Relaxed structures: PdAuSn4

In PdAuSn4, every Pd atom was replaced by Co or Ni. Each began in the structure of PdAuSn4, and the atoms and the lattice relaxed within its symmetry.

PdAuSn4 (P4/mmm), relaxed in LDA (VASP):
{"group": "P4/mmm", "cell": {"a": 4.584, "c": 6.548}, "sites": [["Au", "1d", 0.5, 0.5, 0.5], ["Pd", "1a", 0, 0, 0], ["Sn", "4i", 0, 0.5, 0.2414]]}

PdAuSn4 (P4/mmm), relaxed in SCAN (VASP):
{"group": "P4/mmm", "cell": {"a": 4.61, "c": 6.587}, "sites": [["Au", "1d", 0.5, 0.5, 0.5], ["Pd", "1a", 0, 0, 0], ["Sn", "4i", 0, 0.5, 0.2426]]}

PdAuSn4 (P4/mmm), relaxed in HISS (our DFT code):
{"group": "P4/mmm", "cell": {"a": 4.673, "c": 6.503}, "sites": [["Au", "1d", 0.5, 0.5, 0.5], ["Pd", "1a", 0, 0, 0], ["Sn", "4i", 0, 0.5, 0.2419]]}

PdAuSn4 (P4/mmm), relaxed in HSE06 (our DFT code):
{"group": "P4/mmm", "cell": {"a": 4.692, "c": 6.522}, "sites": [["Au", "1d", 0.5, 0.5, 0.5], ["Pd", "1a", 0, 0, 0], ["Sn", "4i", 0, 0.5, 0.2418]]}

CoAuSn4 (P4/mmm), relaxed in HISS (our DFT code):
{"group": "P4/mmm", "cell": {"a": 4.438, "c": 6.557}, "sites": [["Au", "1d", 0.5, 0.5, 0.5], ["Co", "1a", 0, 0, 0], ["Sn", "4i", 0, 0.5, 0.2286]]}

NiAuSn4 (P4/mmm), relaxed in LDA (VASP):
{"group": "P4/mmm", "cell": {"a": 4.47, "c": 6.53}, "sites": [["Au", "1d", 0.5, 0.5, 0.5], ["Ni", "1a", 0, 0, 0], ["Sn", "4i", 0, 0.5, 0.2323]]}

NiAuSn4 (P4/mmm), relaxed in OFR2 (VASP):
{"group": "P4/mmm", "cell": {"a": 4.504, "c": 6.591}, "sites": [["Au", "1d", 0.5, 0.5, 0.5], ["Ni", "1a", 0, 0, 0], ["Sn", "4i", 0, 0.5, 0.2326]]}

NiAuSn4 (P4/mmm), relaxed in SCAN (VASP):
{"group": "P4/mmm", "cell": {"a": 4.497, "c": 6.564}, "sites": [["Au", "1d", 0.5, 0.5, 0.5], ["Ni", "1a", 0, 0, 0], ["Sn", "4i", 0, 0.5, 0.2341]]}

NiAuSn4 (P4/mmm), relaxed in HISS (our DFT code):
{"group": "P4/mmm", "cell": {"a": 4.513, "c": 6.567}, "sites": [["Au", "1d", 0.5, 0.5, 0.5], ["Ni", "1a", 0, 0, 0], ["Sn", "4i", 0, 0.5, 0.2324]]}

NiAuSn4 (P4/mmm), relaxed in HSE06 (our DFT code):
{"group": "P4/mmm", "cell": {"a": 4.545, "c": 6.571}, "sites": [["Au", "1d", 0.5, 0.5, 0.5], ["Ni", "1a", 0, 0, 0], ["Sn", "4i", 0, 0.5, 0.2328]]}
